Relaxed structures: Fe3Ge

The amount of Zn in Fe3Ge was varied, by putting it in place of one Ge atom in cells of 32 and 16 atoms. In each cell the atoms and the lattice relaxed.

Zn substituting for Ge in Fe3Ge (Pm-3m), 12.5% Zn, spin-polarized, relaxed in r2SCAN (our DFT code):
{"group": "Pm-3m", "cell": {"a": 7.309}, "sites": [["Fe", "12i", 0, 0.2495, 0.2495], ["Fe", "12j", 0.2505, 0.2505, 0.5], ["Ge", "1b", 0.5, 0.5, 0.5], ["Ge", "3c", 0, 0.5, 0.5], ["Ge", "3d", 0, 0, 0.5], ["Zn", "1a", 0, 0, 0]]}

Zn substituting for Ge in Fe3Ge (Pm-3m), 12.5% Zn, spin-polarized, relaxed in PBEsol (our DFT code):
{"group": "Pm-3m", "cell": {"a": 7.171}, "sites": [["Fe", "12i", 0, 0.2497, 0.2497], ["Fe", "12j", 0.2503, 0.2503, 0.5], ["Ge", "1b", 0.5, 0.5, 0.5], ["Ge", "3c", 0, 0.5, 0.5], ["Ge", "3d", 0, 0, 0.5], ["Zn", "1a", 0, 0, 0]]}

Zn substituting for Ge in Fe3Ge (Pm-3m), 25% Zn, spin-polarized, relaxed in r2SCAN (our DFT code):
{"group": "Im-3m", "cell": {"a": 7.294}, "sites": [["Fe", "24h", 0, 0.249, 0.249], ["Ge", "6b", 0, 0, 0.5], ["Zn", "2a", 0, 0, 0]]}

Zn substituting for Ge in Fe3Ge (Pm-3m), 25% Zn, spin-polarized, relaxed in PBEsol (our DFT code):
{"group": "Im-3m", "cell": {"a": 7.176}, "sites": [["Fe", "24h", 0, 0.2494, 0.2494], ["Ge", "6b", 0, 0, 0.5], ["Zn", "2a", 0, 0, 0]]}

Zn substituting for Ge in Fe3Ge (Pm-3m), 25% Zn, spin-polarized, relaxed in TM (VASP):
{"group": "Im-3m", "cell": {"a": 7.2}, "sites": [["Fe", "24h", 0, 0.2493, 0.2493], ["Ge", "6b", 0, 0, 0.5], ["Zn", "2a", 0, 0, 0]]}
